Computed properties of Sc4AlInN6 (C2)

Sc4AlInN6 was built from Sc2InN3 (C2/m; itself made from ScN by substitution) by replacing 50% of the In by Al in an ordered pattern.

Our DFT code relaxed the cell in PBE, with our DFT code's soft PAW datasets, plane waves to 420 eV, Gaussian smearing of 0.02 eV. That geometry also served for the hybrid HSEsol (VASP). A copy was also relaxed with the machine-learned potential PET-OMat-S.

Computing times, on virtual CPUs of a shared Intel Xeon (Granite Rapids) server
Method | k-points | One run
PBE (our DFT code) | 6×6×5 | 84 s on 1 CPU
r2SCAN+D3(BJ) (our DFT code) | 6×6×5 | 53 s on 1 CPU
HSEsol (VASP) | 3×3×3 | not given
PET-OMat-S | n/a | under 1 s on 1 CPU
One run is the wall time to compute the 12-atom cell from scratch, at fixed geometry with those k-points, plus any analysis of its bands, orbitals and charges, which differs between methods.

The HSEsol k-mesh misses a band edge, which was reached by a step of 0.48 eV along the PBE bands.

Property | Method and value
Band gap (eV) | PBE gives 1.08, HSEsol gives 2.18
Formation energy (eV/atom) | PBE gives −1.324, PET-OMat-S gives −1.405
Volume per atom (Å³) | PBE gives 11.28, PET-OMat-S gives 11.30
Mean static permittivity | PBE gives 53.4
Bulk modulus (GPa) | PBE gives 195, PET-OMat-S gives 194
Harmonic-mean electron mass (m_e) | PBE gives 0.416

In PBE the gap is indirect; the valence edge is mainly N p; the conduction edge is mainly Sc d.

At 0 K, PBE finds no imaginary vibration at the zone centre. Its PBE energy of mixing from Sc2InN3 and Sc2AlN3 in the C2/m structure is +18 meV/atom.

The crystal is monoclinic (C2). Its primitive cell in POSCAR format:
Sc4AlInN6
1.0
2.7542 -4.771 -0.0006
2.7542 4.771 -0.0006
-1.8373 0 5.1495
N Sc Al In
6 4 1 1
Direct
0.8965 0.5724 0.7534
0.7594 0.7377 0.2475
0.5928 0.9358 0.7484
0.4276 0.1035 0.2466
0.2623 0.2406 0.7525
0.0642 0.4072 0.2516
0.5012 0.4988 0.5
0.1662 0.8338 0.5
0.9998 0.0002 0
0.8312 0.1688 0.5
0.6651 0.3349 0
0.3335 0.6665 0